Crystal record: La3Y (Pm-3m)

This crystal was built from La (Fm-3m) by replacing 25% of the La by Y in an ordered pattern.

Method
Structure relaxed by PBEsol in the program Quantum ESPRESSO. Relaxed separately: the machine-learned potential PET-OMAD-S and LDA (VASP).

Computing times, on virtual CPUs of a shared Intel Xeon server
Method | k-points | One run
PBEsol (Quantum ESPRESSO) | 7×7×7 | 2.6 min on 1 CPU
LDA (VASP) | 7×7×7 | not given
PET-OMAD-S | n/a | under 1 s on 1 CPU
One run is the wall time to compute the 4-atom cell from scratch, at fixed geometry with those k-points, plus any analysis of its bands, orbitals and charges, which differs between methods.

The thermal expansion is from quasi-harmonic theory to first order, for the perfect crystal. Against 85 measured crystals, PBEsol's mean coefficient was typically 8% off in insulators and 12% in metals, mostly too low, and one time in ten a quarter off or more. The phonons were computed in supercells, with k-meshes of their own and a smearing of 0.3 eV. The heat capacity is that of harmonic phonons and any free electrons at the static lattice, with the work of expansion. Against 97 measured crystals, PBEsol's heat capacity was typically 1.5% off, and one time in ten 5% or more.

Structure
The crystal is cubic (Pm-3m). Its primitive cell in extended XYZ format, in Å:
4
Lattice="5.1196 0 0 0 -5.1196 0 0 0 -5.1196" pbc="T T T"
Y 0 0 0
La 0 -2.56 -2.56
La 2.56 0 -2.56
La 2.56 -2.56 0

Properties
Property | Method and value
Formation energy (eV/atom) | PBEsol gives 0.008, PET-OMAD-S gives 0.056, LDA gives 0.007
Volume per atom (Å³) | PBEsol gives 33.55, PET-OMAD-S gives 33.24, LDA gives 31.82
Mean linear thermal expansion coefficient at 300 K (10⁻⁶/K) | PBEsol gives 7.03
Heat capacity at constant pressure at 300 K (J/(K·mol of atoms)) | PBEsol gives 25.8

It has no band gap in PBEsol.

Stability
At 0 K, PBEsol finds no imaginary vibration at the zone centre, though PET-OMAD-S finds it unstable, with imaginary vibration at the zone centre (down to 47i cm⁻¹).